Crystal record: LuYIr6BC3 (P-6m2)

This crystal was modelled from LuLaIr6B4 (P6/mmm; itself made from LuIr3B2 by substitution) by replacing La by Y, then replacing 75% of the B by C in an ordered pattern.

GPAW relaxed the cell in PBE, with GPAW's PBE PAW data sets, plane waves to 550 eV, Gaussian smearing of 0.1 eV. That geometry also served for SCAN (VASP). A copy was also relaxed with the machine-learned potential SevenNet-l3i5.

Computing times, on virtual CPUs of a shared server
Method | k-points | One run
PBE (GPAW) | 6×6×5 | 2.6 min on 6 CPUs
SCAN (VASP) | 6×6×5 | not given
SevenNet-l3i5 | n/a | 1.1 s on 1 CPU
One run is the wall time to compute the 12-atom cell from scratch, at fixed geometry with those k-points, plus any analysis of its bands, orbitals and charges, which differs between methods.

A machine-learned potential finds that this structure, once disturbed, distorts and gains at least 122 meV per atom. The density of states is a broadened average over interpolated bands, and can be 20% or more from the value at the Fermi level itself. The formation energy's elemental references include diamond-cubic C.

data_LuYIr6BC3
_symmetry_space_group_name_H-M 'P-6m2'
_symmetry_Int_Tables_number 187
_cell_length_a 5.384
_cell_length_b 5.384
_cell_length_c 6.305
_cell_angle_alpha 90
_cell_angle_beta 90
_cell_angle_gamma 120
loop_
_atom_site_label
_atom_site_fract_x
_atom_site_fract_y
_atom_site_fract_z
C1 0.6667 0.3333 0
C2 0.3333 0.6667 0
C3 0.6667 0.3333 0.5
B1 0.3333 0.6667 0.5
Y1 0 0 0.5
Lu1 0 0 0
Ir1 0.5003 0.0006 0.2421

Formation energy (eV/atom): PBE gives −0.077, SevenNet-l3i5 gives −0.077
Volume per atom (Å³): PBE gives 13.19, SevenNet-l3i5 gives 13.19
Density of states within 0.4 eV of E_F (states/eV per atom): PBE gives 0.40, SCAN gives 0.32

It has no band gap in PBE, and the states at the Fermi level are mainly Ir d.

At 0 K, SevenNet-l3i5 finds it unstable, with imaginary vibration at the zone centre (down to 300i cm⁻¹).